Relaxed structures: Ga3P2As

In Ga3P2As, every P atom was replaced by N or Sb. Each began in the structure of Ga3P2As, and the atoms and the lattice relaxed within its symmetry.

Ga3P2As (I-4m2), relaxed in revPBE (GPAW):
{"group": "I-4m2", "cell": {"a": 3.999, "c": 16.935}, "sites": [["As", "2c", 0, 0.5, 0.25], ["Ga", "2a", 0, 0, 0], ["Ga", "4e", 0, 0, 0.3372], ["P", "4f", 0, 0.5, 0.5814]]}

Ga3P2As (I-4m2), relaxed in rSCAN (GPAW):
{"group": "I-4m2", "cell": {"a": 3.922, "c": 16.615}, "sites": [["As", "2c", 0, 0.5, 0.25], ["Ga", "2a", 0, 0, 0], ["Ga", "4e", 0, 0, 0.337], ["P", "4f", 0, 0.5, 0.5815]]}

Ga3P2As (I-4m2), relaxed in LDA (CP2K):
{"group": "I-4m2", "cell": {"a": 3.874, "c": 16.403}, "sites": [["As", "2c", 0, 0.5, 0.25], ["Ga", "2a", 0, 0, 0], ["Ga", "4e", 0, 0, 0.3374], ["P", "4f", 0, 0.5, 0.5813]]}

Ga3N2As (I-4m2), relaxed in revPBE (GPAW):
{"group": "I-4m2", "cell": {"a": 3.55, "c": 14.964}, "sites": [["As", "2c", 0, 0.5, 0.25], ["Ga", "2a", 0, 0, 0], ["Ga", "4e", 0, 0, 0.3585], ["N", "4f", 0, 0.5, 0.5694]]}

Ga3Sb2As (I-4m2), relaxed in revPBE (GPAW):
{"group": "I-4m2", "cell": {"a": 4.331, "c": 18.285}, "sites": [["As", "2c", 0, 0.5, 0.25], ["Ga", "2a", 0, 0, 0], ["Ga", "4e", 0, 0, 0.3263], ["Sb", "4f", 0, 0.5, 0.5868]]}

Ga3Sb2As (I-4m2), relaxed in rSCAN (GPAW):
{"group": "I-4m2", "cell": {"a": 4.235, "c": 17.888}, "sites": [["As", "2c", 0, 0.5, 0.25], ["Ga", "2a", 0, 0, 0], ["Ga", "4e", 0, 0, 0.3261], ["Sb", "4f", 0, 0.5, 0.5869]]}
